Cubic PtCoSi from first principles

PtCoSi was modelled from PtNiSi (I-4m2; itself made from Pt2Si by substitution) by replacing Ni by Co.

Method
We optimised the atoms and lattice with plane-wave PBE in GPAW, keeping the symmetry. We then ran LAK (VASP) on the result. For comparison we relaxed it with the machine-learned potential SevenNet-l3i5.

Computing times, on virtual CPUs of a shared server
Method | k-points | One run
PBE (GPAW) | 14×14×14 | 70 s on 2 CPUs
LAK (VASP) | 14×14×14 | not given
SevenNet-l3i5 | n/a | under 1 s on 1 CPU
One run is the wall time to compute the 3-atom cell from scratch, at fixed geometry with those k-points, plus any analysis of its bands, orbitals and charges, which differs between methods.

The density of states is a broadened average over interpolated bands, and can be 20% or more from the value at the Fermi level itself. The properties listed below are for a state with no moment on Co. The Fermi velocity is from interpolated bands, which at times puts it 10 to 20% too low.

Structure
The crystal is cubic (F-43m). Its primitive cell in POSCAR format:
PtCoSi
1.0
-1.9522 1.9522 2.7608
1.9522 -1.9522 2.7608
1.9522 1.9522 -2.7608
Si Co Pt
1 1 1
Direct
0 0 0
0.25 0.75 0.5
0.75 0.25 0.5

Properties
Property | Method and value
Formation energy (eV/atom) | PBE gives −0.501, SevenNet-l3i5 gives −0.552
Volume per atom (Å³) | PBE gives 14.03, SevenNet-l3i5 gives 14.05
Bulk modulus (GPa) | SevenNet-l3i5 gives 190
Density of states at E_F (states/eV per atom) | PBE gives 0.53, LAK gives 0.42
Mean Fermi velocity (10⁵ m/s) | PBE gives 5.4, LAK gives 7.0

It has no band gap in PBE, and the states at the Fermi level are mainly Co d.

Stability
At 0 K, SevenNet-l3i5 finds no imaginary vibration in a supercell of 24 atoms.